Relaxed structures: InGa3P4

Biaxial strain was applied to InGa3P4 in the (11-20) plane. Positive strain is tensile. Indices refer to the conventional cell of the ordered crystal (R3m). On the cubic axes of the simpler crystal in which Ga and In aren't told apart, (11-20) is of the type {110}. The atoms and the rest of the lattice relaxed, so that the only stress is the imposed one.

InGa3P4 (R3m), +0.8% biaxial strain in the (11-20) plane, relaxed in PBEsol (VASP):
{"group": "Cm", "cell": {"a": 6.842, "b": 3.901, "c": 13.153, "beta": 99.99}, "sites": [["Ga", "2a", 0.0024, 0.5, 0.5081], ["Ga", "2a", 0.2504, 0, 0.7504], ["Ga", "2a", 0.4984, 0.5, 0.9924], ["In", "2a", 0.252, 0.5, 0.2519], ["P", "2a", 0.0578, 0, 0.1742], ["P", "2a", 0.0629, 0.5, 0.6911], ["P", "2a", 0.311, 0, 0.9333], ["P", "2a", 0.3151, 0.5, 0.4488]]}

InGa3P4 (R3m), +1.6% biaxial strain in the (11-20) plane, relaxed in PBEsol (VASP):
{"group": "Cm", "cell": {"a": 6.896, "b": 3.884, "c": 13.257, "beta": 99.99}, "sites": [["Ga", "2a", 0.0013, 0, 0.0074], ["Ga", "2a", 0.2491, 0.5, 0.2494], ["Ga", "2a", 0.497, 0, 0.4917], ["In", "2a", 0.2472, 0, 0.7481], ["P", "2a", 0.1854, 0, 0.5515], ["P", "2a", 0.1896, 0.5, 0.0669], ["P", "2a", 0.4375, 0, 0.3091], ["P", "2a", 0.443, 0.5, 0.8259]]}

InGa3P4 (R3m), +2.4% biaxial strain in the (11-20) plane, relaxed in PBEsol (VASP):
{"group": "Cm", "cell": {"a": 6.951, "b": 3.869, "c": 13.361, "beta": 99.99}, "sites": [["Ga", "2a", 0.0008, 0, 0.0071], ["Ga", "2a", 0.2488, 0.5, 0.2492], ["Ga", "2a", 0.4968, 0, 0.4915], ["In", "2a", 0.2461, 0, 0.7481], ["P", "2a", 0.186, 0, 0.5518], ["P", "2a", 0.19, 0.5, 0.067], ["P", "2a", 0.438, 0, 0.3093], ["P", "2a", 0.4434, 0.5, 0.8261]]}

InGa3P4 (R3m), +2.4% biaxial strain in the (11-20) plane, other dimensions held, relaxed in PBEsol (VASP):
{"group": "Cm", "cell": {"a": 6.951, "b": 3.919, "c": 13.361, "beta": 99.99}, "sites": [["Ga", "2a", 0.0014, 0, 0.0072], ["Ga", "2a", 0.2492, 0.5, 0.2493], ["Ga", "2a", 0.497, 0, 0.4917], ["In", "2a", 0.2475, 0, 0.7486], ["P", "2a", 0.1852, 0, 0.5517], ["P", "2a", 0.1895, 0.5, 0.0668], ["P", "2a", 0.4373, 0, 0.3092], ["P", "2a", 0.4428, 0.5, 0.8257]]}
